Computed properties of RuPtNi4Si6 (Pmm2)

This crystal was modelled from CoPtNi4Si6 (Pmm2; itself made from NiSi by substitution) by replacing Co by Ru.

Method
The geometry is from PBEsol (420 eV cutoff) under symmetry constraints. Single-point runs followed with the hybrid HSE06. Values from the machine-learned potential SevenNet-l3i5 and r2SCAN follow a separate relaxation.

Computing times, on virtual CPUs of a shared AMD EPYC server
Method | k-points | One run
PBEsol | 10×10×2 | 1.7 min on 1 CPU
r2SCAN | 10×10×2 | 81 s on 1 CPU
HSE06 | 10×10×2 | 2.8 min on 6 CPUs
HSEsol | 10×10×2 | 76 s on 6 CPUs
SevenNet-l3i5 | n/a | under 1 s on 1 CPU
One run is the wall time to compute the 12-atom cell from scratch, at fixed geometry with those k-points, plus any analysis of its bands, orbitals and charges, which differs between methods.

The properties listed below are for a state with no moment on Ni. HSE06 tends to make a metal's bands too wide and its moments too large, so a GGA is often nearer to measurement. The density of states is a broadened average over interpolated bands, and can be 20% or more from the value at the Fermi level itself.

Structure
Orthorhombic, Pmm2 (No. 25), with a = 3.023 Å, b = 3.327 Å, c = 14.479 Å
Si 1a (0, 0, 0.9421), 1d (1/2, 1/2, 0.7235), 1a (0, 0, 0.6207), 1d (1/2, 1/2, 0.3901), 1a (0, 0, 0.2828), 1d (1/2, 1/2, 0.0431)
Ru 1a (0, 0, 0.4503)
Ni 1a (0, 0, 0.7836), 1d (1/2, 1/2, 0.8826), 1d (1/2, 1/2, 0.5678), 1a (0, 0, 0.1002)
Pt 1d (1/2, 1/2, 0.2132)

Properties
Formation energy (eV/atom): PBEsol gives −0.571, SevenNet-l3i5 gives −0.497, r2SCAN gives −0.460
Volume per atom (Å³): PBEsol gives 12.13, SevenNet-l3i5 gives 12.18, r2SCAN gives 12.21
Density of states within 0.4 eV of E_F (states/eV per atom): PBEsol gives 0.25, HSE06 gives 0.16, r2SCAN gives 0.23

It has no band gap in PBEsol. It has none in HSE06 or HSEsol either.